Relaxed structures: Mg2YPt9

In Mg2YPt9, one Mg atom in 4 was replaced by Ca, In or Sn. All runs used one cell of 24 atoms, in which the atoms and the lattice relaxed.

Mg2YPt9 (P4/mmm), relaxed in r2SCAN:
{"group": "P4/mmm", "cell": {"a": 4.0, "c": 11.89}, "sites": [["Mg", "2g", 0, 0, 0.34], ["Pt", "1c", 0.5, 0.5, 0], ["Pt", "2e", 0, 0.5, 0.5], ["Pt", "2h", 0.5, 0.5, 0.3381], ["Pt", "4i", 0, 0.5, 0.1778], ["Y", "1a", 0, 0, 0]]}

Mg2YPt9 (P4/mmm), relaxed in PBEsol:
{"group": "P4/mmm", "cell": {"a": 3.976, "c": 11.821}, "sites": [["Mg", "2g", 0, 0, 0.3394], ["Pt", "1c", 0.5, 0.5, 0], ["Pt", "2e", 0, 0.5, 0.5], ["Pt", "2h", 0.5, 0.5, 0.3376], ["Pt", "4i", 0, 0.5, 0.1766], ["Y", "1a", 0, 0, 0]]}

Mg2YPt9 (P4/mmm), relaxed in HSE06:
{"group": "P4/mmm", "cell": {"a": 3.991, "c": 11.854}, "sites": [["Mg", "2g", 0, 0, 0.3401], ["Pt", "1c", 0.5, 0.5, 0], ["Pt", "2e", 0, 0.5, 0.5], ["Pt", "2h", 0.5, 0.5, 0.3384], ["Pt", "4i", 0, 0.5, 0.1778], ["Y", "1a", 0, 0, 0]]}

Mg2YPt9 (P4/mmm), relaxed in HSE03:
{"group": "P4/mmm", "cell": {"a": 3.995, "c": 11.863}, "sites": [["Mg", "2g", 0, 0, 0.34], ["Pt", "1c", 0.5, 0.5, 0], ["Pt", "2e", 0, 0.5, 0.5], ["Pt", "2h", 0.5, 0.5, 0.3383], ["Pt", "4i", 0, 0.5, 0.1777], ["Y", "1a", 0, 0, 0]]}

Ca substituting for Mg in Mg2YPt9 (P4/mmm), 1 in 4, relaxed in r2SCAN:
{"group": "I4mm", "cell": {"a": 5.693, "c": 23.894}, "sites": [["Ca", "2a", 0, 0, 0.1697], ["Mg", "2a", 0, 0, 0.3298], ["Mg", "2a", 0, 0, 0.6698], ["Mg", "2a", 0, 0, 0.8333], ["Pt", "4b", 0, 0.5, 0.1692], ["Pt", "4b", 0, 0.5, 0.3317], ["Pt", "4b", 0, 0.5, 0.4989], ["Pt", "8c", 0.244, 0.244, 0.7527], ["Pt", "8c", 0.2449, 0.2449, 0.5863], ["Pt", "8c", 0.2492, 0.2492, 0.4111], ["Y", "2a", 0, 0, 0.4983], ["Y", "2a", 0, 0, 0.9994]]}

Ca substituting for Mg in Mg2YPt9 (P4/mmm), 1 in 4, relaxed in PBEsol:
{"group": "I4mm", "cell": {"a": 5.651, "c": 23.764}, "sites": [["Ca", "2a", 0, 0, 0.1693], ["Mg", "2a", 0, 0, 0.3302], ["Mg", "2a", 0, 0, 0.6696], ["Mg", "2a", 0, 0, 0.833], ["Pt", "4b", 0, 0.5, 0.1689], ["Pt", "4b", 0, 0.5, 0.3319], ["Pt", "4b", 0, 0.5, 0.499], ["Pt", "8c", 0.2452, 0.2452, 0.7523], ["Pt", "8c", 0.2458, 0.2458, 0.586], ["Pt", "8c", 0.2492, 0.2492, 0.4117], ["Y", "2a", 0, 0, 0.4986], ["Y", "2a", 0, 0, 0.9995]]}

Ca substituting for Mg in Mg2YPt9 (P4/mmm), 1 in 4, relaxed in HSE06:
{"group": "I4mm", "cell": {"a": 5.683, "c": 23.835}, "sites": [["Ca", "2a", 0, 0, 0.1697], ["Mg", "2a", 0, 0, 0.3299], ["Mg", "2a", 0, 0, 0.6698], ["Mg", "2a", 0, 0, 0.8335], ["Pt", "4b", 0, 0.5, 0.1694], ["Pt", "4b", 0, 0.5, 0.3316], ["Pt", "4b", 0, 0.5, 0.4988], ["Pt", "8c", 0.2436, 0.2436, 0.7529], ["Pt", "8c", 0.2447, 0.2447, 0.5861], ["Pt", "8c", 0.2492, 0.2492, 0.411], ["Y", "2a", 0, 0, 0.4981], ["Y", "2a", 0, 0, 0.9993]]}

In substituting for Mg in Mg2YPt9 (P4/mmm), 1 in 4, relaxed in r2SCAN:
{"group": "I4mm", "cell": {"a": 5.677, "c": 23.867}, "sites": [["In", "2a", 0, 0, 0.1703], ["Mg", "2a", 0, 0, 0.3305], ["Mg", "2a", 0, 0, 0.67], ["Mg", "2a", 0, 0, 0.831], ["Pt", "4b", 0, 0.5, 0.169], ["Pt", "4b", 0, 0.5, 0.3316], ["Pt", "4b", 0, 0.5, 0.4995], ["Pt", "8c", 0.2475, 0.2475, 0.7514], ["Pt", "8c", 0.2479, 0.2479, 0.5874], ["Pt", "8c", 0.2497, 0.2497, 0.9111], ["Y", "2a", 0, 0, 0.4989], ["Y", "2a", 0, 0, 0.9995]]}

In substituting for Mg in Mg2YPt9 (P4/mmm), 1 in 4, relaxed in PBEsol:
{"group": "I4mm", "cell": {"a": 5.641, "c": 23.735}, "sites": [["In", "2a", 0, 0, 0.17], ["Mg", "2a", 0, 0, 0.3308], ["Mg", "2a", 0, 0, 0.6696], ["Mg", "2a", 0, 0, 0.8314], ["Pt", "4b", 0, 0.5, 0.1688], ["Pt", "4b", 0, 0.5, 0.3318], ["Pt", "4b", 0, 0.5, 0.4995], ["Pt", "8c", 0.2477, 0.2477, 0.7514], ["Pt", "8c", 0.2481, 0.2481, 0.5868], ["Pt", "8c", 0.2498, 0.2498, 0.9117], ["Y", "2a", 0, 0, 0.4989], ["Y", "2a", 0, 0, 0.9994]]}

In substituting for Mg in Mg2YPt9 (P4/mmm), 1 in 4, relaxed in HSE06:
{"group": "I4mm", "cell": {"a": 5.665, "c": 23.796}, "sites": [["In", "2a", 0, 0, 0.1703], ["Mg", "2a", 0, 0, 0.3305], ["Mg", "2a", 0, 0, 0.6699], ["Mg", "2a", 0, 0, 0.831], ["Pt", "4b", 0, 0.5, 0.1692], ["Pt", "4b", 0, 0.5, 0.3315], ["Pt", "4b", 0, 0.5, 0.4994], ["Pt", "8c", 0.2475, 0.2475, 0.7515], ["Pt", "8c", 0.248, 0.248, 0.5874], ["Pt", "8c", 0.2497, 0.2497, 0.911], ["Y", "2a", 0, 0, 0.4989], ["Y", "2a", 0, 0, 0.9995]]}

Sn substituting for Mg in Mg2YPt9 (P4/mmm), 1 in 4, relaxed in r2SCAN:
{"group": "I4mm", "cell": {"a": 5.675, "c": 23.89}, "sites": [["Mg", "2a", 0, 0, 0.3309], ["Mg", "2a", 0, 0, 0.6699], ["Mg", "2a", 0, 0, 0.8315], ["Pt", "4b", 0, 0.5, 0.169], ["Pt", "4b", 0, 0.5, 0.3315], ["Pt", "4b", 0, 0.5, 0.4996], ["Pt", "8c", 0.2476, 0.2476, 0.7515], ["Pt", "8c", 0.248, 0.248, 0.5873], ["Pt", "8c", 0.2499, 0.2499, 0.9111], ["Sn", "2a", 0, 0, 0.1707], ["Y", "2a", 0, 0, 0.4987], ["Y", "2a", 0, 0, 0.9989]]}

Sn substituting for Mg in Mg2YPt9 (P4/mmm), 1 in 4, relaxed in PBEsol:
{"group": "I4mm", "cell": {"a": 5.64, "c": 23.762}, "sites": [["Mg", "2a", 0, 0, 0.3312], ["Mg", "2a", 0, 0, 0.6696], ["Mg", "2a", 0, 0, 0.8318], ["Pt", "4b", 0, 0.5, 0.1688], ["Pt", "4b", 0, 0.5, 0.3317], ["Pt", "4b", 0, 0.5, 0.4995], ["Pt", "8c", 0.2476, 0.2476, 0.7515], ["Pt", "8c", 0.2481, 0.2481, 0.5867], ["Pt", "8c", 0.25, 0.25, 0.4117], ["Sn", "2a", 0, 0, 0.1703], ["Y", "2a", 0, 0, 0.4987], ["Y", "2a", 0, 0, 0.9989]]}

Sn substituting for Mg in Mg2YPt9 (P4/mmm), 1 in 4, relaxed in HSE06:
{"group": "I4mm", "cell": {"a": 5.662, "c": 23.821}, "sites": [["Mg", "2a", 0, 0, 0.3309], ["Mg", "2a", 0, 0, 0.6699], ["Mg", "2a", 0, 0, 0.8314], ["Pt", "4b", 0, 0.5, 0.1693], ["Pt", "4b", 0, 0.5, 0.3313], ["Pt", "4b", 0, 0.5, 0.4995], ["Pt", "8c", 0.2478, 0.2478, 0.7515], ["Pt", "8c", 0.2482, 0.2482, 0.5873], ["Pt", "8c", 0.2499, 0.2499, 0.9111], ["Sn", "2a", 0, 0, 0.1706], ["Y", "2a", 0, 0, 0.4987], ["Y", "2a", 0, 0, 0.999]]}

Sn substituting for Mg in Mg2YPt9 (P4/mmm), 1 in 4, relaxed in HSE03:
{"group": "I4mm", "cell": {"a": 5.667, "c": 23.838}, "sites": [["Mg", "2a", 0, 0, 0.3309], ["Mg", "2a", 0, 0, 0.6699], ["Mg", "2a", 0, 0, 0.8314], ["Pt", "4b", 0, 0.5, 0.1692], ["Pt", "4b", 0, 0.5, 0.3314], ["Pt", "4b", 0, 0.5, 0.4995], ["Pt", "8c", 0.2477, 0.2477, 0.7515], ["Pt", "8c", 0.2482, 0.2482, 0.5872], ["Pt", "8c", 0.2499, 0.2499, 0.9112], ["Sn", "2a", 0, 0, 0.1706], ["Y", "2a", 0, 0, 0.4987], ["Y", "2a", 0, 0, 0.999]]}
